Relaxed structures: AlBNSb

One point defect at a time was put into AlBNSb: B vacancy; Sb vacancy. The perfect cell has 28 atoms. Its lattice was held, and the atoms relaxed.

A neutral B vacancy in AlBNSb (R3m), 28-atom cell, relaxed in PBEsol (VASP):
{"group": "R3", "cell": {"a": 8.991, "c": 17.322}, "sites": [["Al", "3a", 0, 0, 0.4744], ["Al", "9b", 0.0446, 0.2283, 0.142], ["Al", "9b", 0.1419, 0.7164, 0.4767], ["B", "9b", 0.0544, 0.2442, 0.6932], ["B", "9b", 0.1474, 0.7233, 0.0253], ["N", "3a", 0, 0, 0.1293], ["N", "9b", 0.0512, 0.2393, 0.7822], ["N", "9b", 0.1446, 0.7169, 0.1143], ["Sb", "3a", 0, 0, 0.6312], ["Sb", "9b", 0.0578, 0.2454, 0.2983], ["Sb", "9b", 0.1575, 0.7089, 0.6312]]}

A neutral Sb vacancy in AlBNSb (R3m), 28-atom cell, relaxed in PBEsol (VASP):
{"group": "R3", "cell": {"a": 8.991, "c": 17.322}, "sites": [["Al", "3a", 0, 0, 0.583], ["Al", "9b", 0.0492, 0.2331, 0.2773], ["Al", "9b", 0.1424, 0.7178, 0.6206], ["B", "3a", 0, 0, 0.1577], ["B", "9b", 0.0261, 0.1173, 0.8751], ["B", "9b", 0.1215, 0.6965, 0.1637], ["N", "3a", 0, 0, 0.2474], ["N", "9b", 0.053, 0.255, 0.9341], ["N", "9b", 0.1394, 0.7097, 0.2524], ["Sb", "9b", 0.0323, 0.236, 0.4332], ["Sb", "9b", 0.1554, 0.7557, 0.7725]]}
